Computed properties of Hf5ZrGa2O2 (Amm2)

Hf5ZrGa2O2 was built from Zr3GaO (Cmcm) by replacing 83.3% of the Zr by Hf in an ordered pattern.

Structure relaxed by r2SCAN in a DFT program. Also run on that structure: the hybrid HSEsol+SOC. Relaxed separately: the hybrid HSE06 and PBEsol.

Computing times, on virtual CPUs of a shared AMD EPYC server
Method | k-points | One run
r2SCAN | 9×9×4 | 3.2 min on 1 CPU
PBEsol | 9×9×4 | 2 min on 1 CPU
r2SCAN (second run) | 9×9×4 | 1.7 min on 1 CPU
HSEsol+SOC | 9×9×4 | 11 min on 16 CPUs
HSE06 | 9×9×4 | 1.8 min on 12 CPUs
One run is the wall time to compute the 10-atom cell from scratch, at fixed geometry with those k-points, plus any analysis of its bands, orbitals and charges, which differs between methods.

HSE06 tends to make a metal's bands too wide and its moments too large, so a GGA is often nearer to measurement. HSEsol+SOC tends to make a metal's bands too wide and its moments too large, so a GGA is often nearer to measurement. HSEsol is HSE06's screened hybrid on PBEsol in place of PBE. The density of states is a broadened average over interpolated bands, and can be 20% or more from the value at the Fermi level itself.

The crystal is orthorhombic (Amm2). Its primitive cell in POSCAR format:
Hf5ZrGa2O2
1.0
1.7028 -5.5562 0
1.7028 5.5562 0
0 0 8.6357
O Ga Hf Zr
2 2 5 1
Direct
0.9998 0.0002 0.0033
0.9998 0.0002 0.4967
0.2547 0.7453 0.25
0.7471 0.2529 0.75
0.9471 0.0529 0.25
0.6351 0.3649 0.0508
0.3646 0.6354 0.9503
0.3646 0.6354 0.5497
0.6351 0.3649 0.4492
0.0521 0.9479 0.75

Property | r2SCAN | HSE06 | PBEsol | HSEsol+SOC
Formation energy (eV/atom) | −1.394 | −1.324 | −1.353 | n/a
Volume per atom (Å³) | 16.34 | 16.41 | 16.02 | n/a
Density of states within 0.4 eV of E_F (states/eV per atom) | 0.48 | 0.40 | 0.52 | 0.40

It has no band gap in r2SCAN, and the states at the Fermi level are mainly Hf d. It has none in HSEsol+SOC or HSE06 either.